Computed properties of Hf3TaCN3 (P3m1)

Hf3TaCN3 was modelled from Hf3ZrCN3 (P3m1; itself made from HfN by substitution) by replacing Zr by Ta.

We optimised the atoms and lattice with plane-wave r2SCAN in our DFT code, keeping the symmetry. For comparison we relaxed it with PBEsol (our DFT code).

Computing times, on virtual CPUs of a shared AMD EPYC server
Method | k-points | One run
r2SCAN (our DFT code) | 15×15×4 | 1.7 min on 1 CPU
PBEsol (our DFT code) | 15×15×4 | 64 s on 1 CPU
v2-sregTM (VASP) | 15×15×4 | not given
TPSS (VASP) | 15×15×4 | not given
HSE06 (our DFT code) | 12×12×3 | 60 s on 6 CPUs
One run is the wall time to compute the 8-atom cell from scratch, at fixed geometry with those k-points, plus any analysis of its bands, orbitals and charges, which differs between methods.

The formation energy's elemental references include diamond-cubic C. The resistivity is only the part that phonons cause in a perfect, ordered crystal, by the Boltzmann equation with harmonic phonons and no thermal expansion. In tests, half of 74 compounds measured 1.1 to 2 times r2SCAN's value, or 1.2 to 2.1 times PBEsol's, in part from their defects. A quarter measured more, carbides often several times as much, and a few about a third less than was computed. Spin-orbit coupling is left out, and can matter with Hf or Ta: in tests with Ta, W, Re, Ir and Pt, leaving it out put the resistivity 4 to 36% low. The mean over directions is the inverse of the mean conductivity, and is near a polycrystal's value.

The crystal is trigonal (P3m1). Its primitive cell in JSON:
{"lattice_angstrom": [[3.1213, 0.0, 0.0], [-1.5607, 2.7032, 0.0], [0.0, 0.0, 10.9393]], "species": ["C", "N", "N", "N", "Ta", "Hf", "Hf", "Hf"], "fractional": [[0.0, 0.0, 0.0012], [0.0, 0.0, 0.2582], [0.0, 0.0, 0.4959], [0.0, 0.0, 0.7454], [0.6667, 0.3333, 0.3755], [0.3333, 0.6667, 0.1201], [0.6667, 0.3333, 0.8764], [0.3333, 0.6667, 0.6272]]}

Method | Formation energy (eV/atom) | Volume per atom (Å³) | Resistivity from phonons at 300 K (mean over directions), in μΩ cm | Bulk modulus (GPa)
r2SCAN | −1.467 | 11.54 | 50.4 | n/a
PBEsol | −1.442 | 11.34 | 34.0 | 284

It has no band gap in r2SCAN. It has none in HSE06 either.

At 0 K, r2SCAN finds no imaginary vibration in a supercell of 400 atoms.